Relaxed structures: Cu4Al3

Biaxial strain was applied to Cu4Al3 in the (001) plane. Positive strain is tensile. Indices refer to the conventional cell of the ordered crystal (C2/m). On the cubic axes of the simpler crystal in which Al and Cu aren't told apart, (001) is of the type {311}. The atoms and the rest of the lattice relaxed, so that the only stress is the imposed one.

Cu4Al3 (C2/m), -2% biaxial strain in the (001) plane, relaxed in r2SCAN (VASP):
{"group": "C2/m", "cell": {"a": 8.319, "b": 2.684, "c": 7.909, "beta": 94.41}, "sites": [["Al", "2b", 0, 0.5, 0], ["Al", "4i", 0.0747, 0, 0.3026], ["Cu", "4i", 0.1434, 0.5, 0.5757], ["Cu", "4i", 0.2145, 0, 0.8571]]}

Cu4Al3 (C2/m), -2% biaxial strain in the (001) plane, relaxed in PBEsol (VASP):
{"group": "C2/m", "cell": {"a": 8.298, "b": 2.681, "c": 7.924, "beta": 94.23}, "sites": [["Al", "2b", 0, 0.5, 0], ["Al", "4i", 0.0749, 0, 0.3033], ["Cu", "4i", 0.1435, 0.5, 0.5759], ["Cu", "4i", 0.2144, 0, 0.857]]}

Cu4Al3 (C2/m), -1% biaxial strain in the (001) plane, relaxed in r2SCAN (VASP):
{"group": "C2/m", "cell": {"a": 8.404, "b": 2.711, "c": 7.831, "beta": 94.19}, "sites": [["Al", "2b", 0, 0.5, 0], ["Al", "4i", 0.0745, 0, 0.3038], ["Cu", "4i", 0.1438, 0.5, 0.5766], ["Cu", "4i", 0.2149, 0, 0.8574]]}

Cu4Al3 (C2/m), -1% biaxial strain in the (001) plane, relaxed in PBEsol (VASP):
{"group": "C2/m", "cell": {"a": 8.383, "b": 2.708, "c": 7.844, "beta": 94.07}, "sites": [["Al", "2b", 0, 0.5, 0], ["Al", "4i", 0.0747, 0, 0.3045], ["Cu", "4i", 0.1439, 0.5, 0.5768], ["Cu", "4i", 0.2148, 0, 0.8574]]}

Cu4Al3 (C2/m), +1% biaxial strain in the (001) plane, relaxed in r2SCAN (VASP):
{"group": "C2/m", "cell": {"a": 8.574, "b": 2.766, "c": 7.601, "beta": 92.53}, "sites": [["Al", "2b", 0, 0.5, 0], ["Al", "4i", 0.0743, 0, 0.3057], ["Cu", "4i", 0.1449, 0.5, 0.5784], ["Cu", "4i", 0.2156, 0, 0.858]]}

Cu4Al3 (C2/m), +1% biaxial strain in the (001) plane, relaxed in PBEsol (VASP):
{"group": "C2/m", "cell": {"a": 8.552, "b": 2.763, "c": 7.64, "beta": 92.81}, "sites": [["Al", "2b", 0, 0.5, 0], ["Al", "4i", 0.0744, 0, 0.3065], ["Cu", "4i", 0.1452, 0.5, 0.5788], ["Cu", "4i", 0.2157, 0, 0.8581]]}

Cu4Al3 (C2/m), +2% biaxial strain in the (001) plane, relaxed in r2SCAN (VASP):
{"group": "C2/m", "cell": {"a": 8.662, "b": 2.793, "c": 7.442, "beta": 90.95}, "sites": [["Al", "2b", 0, 0.5, 0], ["Al", "4i", 0.0744, 0, 0.3068], ["Cu", "4i", 0.1458, 0.5, 0.58], ["Cu", "4i", 0.2164, 0, 0.8586]]}

Cu4Al3 (C2/m), +2% biaxial strain in the (001) plane, relaxed in PBEsol (VASP):
{"group": "C2/m", "cell": {"a": 8.639, "b": 2.79, "c": 7.486, "beta": 91.11}, "sites": [["Al", "2b", 0, 0.5, 0], ["Al", "4i", 0.0749, 0, 0.3076], ["Cu", "4i", 0.146, 0.5, 0.5805], ["Cu", "4i", 0.2163, 0, 0.8588]]}

Cu4Al3 (C2/m), +2% biaxial strain in the (001) plane, other dimensions held, relaxed in r2SCAN (VASP):
{"group": "C2/m", "cell": {"a": 8.659, "b": 2.793, "c": 7.727, "beta": 93.53}, "sites": [["Al", "2b", 0, 0.5, 0], ["Al", "4i", 0.0739, 0, 0.3059], ["Cu", "4i", 0.1446, 0.5, 0.5779], ["Cu", "4i", 0.2154, 0, 0.8576]]}

Cu4Al3 (C2/m), +2% biaxial strain in the (001) plane, other dimensions held, relaxed in PBEsol (VASP):
{"group": "C2/m", "cell": {"a": 8.637, "b": 2.79, "c": 7.751, "beta": 93.61}, "sites": [["Al", "2b", 0, 0.5, 0], ["Al", "4i", 0.074, 0, 0.3069], ["Cu", "4i", 0.145, 0.5, 0.5784], ["Cu", "4i", 0.2155, 0, 0.858]]}
